Relaxed structures: CsN3

In CsN3, every Cs atom was replaced by K or Rb. Each began in the structure of CsN3, and the atoms and the lattice relaxed within its symmetry.

CsN3 (P4/mmm), relaxed in WC (ABINIT):
{"group": "P4/mmm", "cell": {"a": 3.956, "c": 5.665}, "sites": [["Cs", "1a", 0, 0, 0], ["N", "1d", 0.5, 0.5, 0.5], ["N", "2h", 0.5, 0.5, 0.2905]]}

CsN3 (P4/mmm), relaxed in MS0 (VASP):
{"group": "P4/mmm", "cell": {"a": 4.032, "c": 5.699}, "sites": [["Cs", "1a", 0, 0, 0], ["N", "1d", 0.5, 0.5, 0.5], ["N", "2h", 0.5, 0.5, 0.292]]}

KN3 (P4/mmm), relaxed in WC (ABINIT):
{"group": "P4/mmm", "cell": {"a": 3.568, "c": 5.438}, "sites": [["K", "1a", 0, 0, 0], ["N", "1d", 0.5, 0.5, 0.5], ["N", "2h", 0.5, 0.5, 0.2821]]}

KN3 (P4/mmm), relaxed in MS0 (VASP):
{"group": "P4/mmm", "cell": {"a": 3.581, "c": 5.445}, "sites": [["K", "1a", 0, 0, 0], ["N", "1d", 0.5, 0.5, 0.5], ["N", "2h", 0.5, 0.5, 0.2826]]}

RbN3 (P4/mmm), relaxed in MS0 (VASP):
{"group": "P4/mmm", "cell": {"a": 3.775, "c": 5.566}, "sites": [["N", "1d", 0.5, 0.5, 0.5], ["N", "2h", 0.5, 0.5, 0.2872], ["Rb", "1a", 0, 0, 0]]}

RbN3 (P4/mmm), held on the lattice of CsN3, relaxed in HSE06 (VASP):
{"group": "P4/mmm", "cell": {"a": 4.05, "c": 5.712}, "sites": [["N", "1d", 0.5, 0.5, 0.5], ["N", "2h", 0.5, 0.5, 0.294], ["Rb", "1a", 0, 0, 0]]}

RbN3 (P4/mmm), held on the lattice of CsN3, relaxed in PBEsol (Quantum ESPRESSO):
{"group": "P4/mmm", "cell": {"a": 3.942, "c": 5.653}, "sites": [["N", "1d", 0.5, 0.5, 0.5], ["N", "2h", 0.5, 0.5, 0.29], ["Rb", "1a", 0, 0, 0]]}

RbN3 (P4/mmm), held on the lattice of CsN3, relaxed in r2SCAN (VASP):
{"group": "P4/mmm", "cell": {"a": 3.999, "c": 5.703}, "sites": [["N", "1d", 0.5, 0.5, 0.5], ["N", "2h", 0.5, 0.5, 0.2922], ["Rb", "1a", 0, 0, 0]]}

RbN3 (P4/mmm), held on the lattice of CsN3, relaxed in MS0 (VASP):
{"group": "P4/mmm", "cell": {"a": 4.032, "c": 5.699}, "sites": [["N", "1d", 0.5, 0.5, 0.5], ["N", "2h", 0.5, 0.5, 0.2917], ["Rb", "1a", 0, 0, 0]]}
